Monoclinic Nb3AsS6 from first principles

Nb3AsS6 was built from Sb3AsS6 (P21/m) by replacing Sb by Nb.

Method
The geometry is from rev-vdW-DF2 (VASP, 450 eV cutoff) under symmetry constraints.

Computing times, on virtual CPUs of a shared Intel Xeon server
Method | k-points | One run
rev-vdW-DF2 (VASP) | 3×8×3 | 3.5 min on 12 CPUs
r2SCAN+D3(BJ) (VASP) | 3×8×3 | 5.1 min on 6 CPUs
HSE06+D3(BJ) (VASP) | 2×5×2 | 66 min on 16 CPUs
One run is the wall time to compute the 20-atom cell from scratch, at fixed geometry with those k-points, plus any analysis of its bands, orbitals and charges, which differs between methods.

The formation energy's elemental references include the S8 molecule. The density of states is a broadened average over interpolated bands, and can be 20% or more from the value at the Fermi level itself.

Properties
Property | rev-vdW-DF2
Formation energy (eV/atom) | −0.894
Volume per atom (Å³) | 18.16
Density of states within 0.4 eV of E_F (states/eV per atom) | 0.47

It has no band gap in rev-vdW-DF2, and the states at the Fermi level are mainly Nb d.

Structure
The crystal is monoclinic (P21/m). Its primitive cell in fractional coordinates:
a, b, c = 10.332, 3.376, 10.961 Å; α, β, γ = 90°, 108.24°, 90°
S 0.0527 0.75 0.3562
S 0.9473 0.25 0.6438
S 0.1269 0.75 0.9186
S 0.8731 0.25 0.0814
S 0.2589 0.75 0.6896
S 0.7411 0.25 0.3104
S 0.5043 0.75 0.1533
S 0.4957 0.25 0.8467
S 0.6279 0.75 0.5002
S 0.3721 0.25 0.4998
S 0.7519 0.75 0.794
S 0.2481 0.25 0.206
As 0.6604 0.75 0.9597
As 0.3396 0.25 0.0403
Nb 0.054 0.75 0.1135
Nb 0.946 0.25 0.8865
Nb 0.4945 0.75 0.664
Nb 0.5055 0.25 0.336
Nb 0.8762 0.75 0.4693
Nb 0.1238 0.25 0.5307